Trigonal LaLiH2F2 from first principles

LaLiH2F2 was built from YAgH2F2 (R3m; itself made from CaHF by substitution) by replacing Ag by Li, then replacing Y by La.

Method
VASP relaxed the cell in PBE+D3(BJ), with PBE PAW potentials (H, Li_sv, F, La), a 520 eV cutoff, Gaussian smearing of 0.02 eV. That geometry also served for G0W0@PBE (VASP). A copy was also relaxed with the machine-learned potential SevenNet-l3i5+D3(BJ).

Computing times, on virtual CPUs of a shared server
Method | k-points | One run
PBE+D3(BJ) (VASP) | 9×9×9 | 2.1 min on 1 CPU
G0W0@PBE (VASP) | 4×4×4 | 6.6 min on 16 CPUs
SevenNet-l3i5+D3(BJ) | n/a | under 1 s on 1 CPU
One run is the wall time to compute the 6-atom cell from scratch, at fixed geometry with those k-points, plus any analysis of its bands, orbitals and charges, which differs between methods.

An atom moved by 2.1 Å as the cell relaxed, so its bonds may not be those that it was built with. A machine-learned potential finds that this structure, once disturbed, distorts and gains at least 15 meV per atom. The G0W0@PBE gap is rough, as its k-mesh is coarse.

Structure
The crystal is trigonal (R3m). Its primitive cell in extended XYZ format, in Å:
6
Lattice="-3.7795 0 0 1.8897 -3.2731 0 1.8897 1.091 5.8149" pbc="T T T"
H 0 -2.182 3.764
H 1.89 -1.091 3.364
F 0 0 5.188
F 0 -2.182 1.369
La 0 0 2.799
Li 1.89 -1.091 5.321

Properties
Property | Method and value
Band gap (eV) | PBE+D3(BJ) gives 2.56, G0W0@PBE gives 4.53
Formation energy (eV/atom) | PBE+D3(BJ) gives −2.082, SevenNet-l3i5+D3(BJ) gives −2.033
Volume per atom (Å³) | PBE+D3(BJ) gives 11.99, SevenNet-l3i5+D3(BJ) gives 12.36

In PBE+D3(BJ) the gap is indirect; the valence edge is mainly H s and La f; the conduction edge is mainly La f and La d. mBJ in the program VASP has no result, as it failed a test of convergence.

Stability
At 0 K, SevenNet-l3i5+D3(BJ) finds it unstable, with imaginary vibration at the zone centre (down to 93i cm⁻¹).